Crystal record: MgBeC4 (Cmmm)

MgBeC4 was modelled from MgC2 (P42/mnm) by replacing 50% of the Mg by Ca in an ordered pattern, then replacing Ca by Be.

How was it computed?
Our DFT code relaxed the cell in r2SCAN, with our DFT code's soft PAW datasets, plane waves to 500 eV, Gaussian smearing of 0.02 eV. That geometry also served for the hybrid HSE06 (VASP). A copy was also relaxed with PBEsol (our DFT code).

Computing times, on virtual CPUs of a shared AMD EPYC server
Method | k-points | One run
r2SCAN (our DFT code) | 8×8×6 | 22 s on 1 CPU
PBEsol (our DFT code) | 8×8×6 | 13 s on 1 CPU
MN12-L (VASP) | 8×8×6 | not given
SCAN (VASP) | 8×8×6 | not given
HSE12 (VASP) | 4×4×3 | not given
HSE06 (VASP) | 4×4×3 | not given
HSE06+BSE (VASP) | 10×10×8 | not given
One run is the wall time to compute the 6-atom cell from scratch, at fixed geometry with those k-points, plus any analysis of its bands, orbitals and charges, which differs between methods. The time of a method with +BSE in its name includes its semilocal bands and screening, but not the run whose gap it borrows.

The cell's proportions changed by 34% as it relaxed. A machine-learned potential finds that this structure, once disturbed, distorts and gains at least 81 meV per atom. The formation energy's elemental references include diamond-cubic C.

Where are the atoms?
The crystal is orthorhombic (Cmmm). Its primitive cell in extended XYZ format, in Å:
6
Lattice="0.3331 -3.6716 0 3.6716 -0.3331 0 0 0 5.0869" pbc="T T T"
C 1.563 -2.442 0
C 2.442 -1.563 0
C 0.442 -0.442 2.543
C 3.563 -3.563 2.543
Be 0 0 0
Mg 2.002 -2.002 2.543

What does the calculation predict?
Property | r2SCAN | HSE06 | PBEsol
Band gap (eV) | 2.42 | 3.29 | 1.86
Formation energy (eV/atom) | 0.472 | n/a | 0.679
Volume per atom (Å³) | 11.34 | n/a | 11.02
Harmonic-mean electron mass (m_e) | 0.415 | n/a | 0.392
Harmonic-mean hole mass (m_e) | n/a | n/a | 1.50
Mean electronic permittivity | 4.66 | n/a | 5.29

In r2SCAN the gap is indirect; the valence edge is mainly C p; the conduction edge is mainly C p. Excitons were added by the Bethe-Salpeter equation (HSE06+BSE, in VASP), on r2SCAN bands moved rigidly to the gap of HSE06. In tests, such excitons' binding energies lay 10 to 90% above those of published calculations. The ions are held still. In a polar crystal their screening weakens the real binding, at times severalfold if it is well under 1 eV. The equation's k-mesh and limited bands can put its refractive index 5% off, or 10% near the absorption edge. HSE06's gap is often 1 to 3 eV too narrow in a wide-gap crystal, and about 1 eV in a thin film, which puts the excitons too low by as much, and an index up to 15% too high. In HSE06+BSE, the lowest direct exciton's binding energy is 0.36 eV and the mean refractive index at 589 nm is 2.30. The binding energy counts from the smallest direct gap, and that exciton is dark or weak. The cohesive energies that follow leave out zero-point motion and spin-orbit coupling. Auxiliary-field quantum Monte Carlo (AFQMC, in our DFT code with VASP) gives a cohesive energy of 5.39 ± 0.05 eV/atom at the r2SCAN geometry, while PBEsol gives 5.78, r2SCAN gives 5.45, Hartree-Fock gives 3.77 and the RPA on Hartree-Fock's orbitals gives 5.08.

What is known of its stability?
At 0 K, r2SCAN finds it unstable, with imaginary vibration at the zone centre (down to 382i cm⁻¹). In r2SCAN it is unstable against its elements.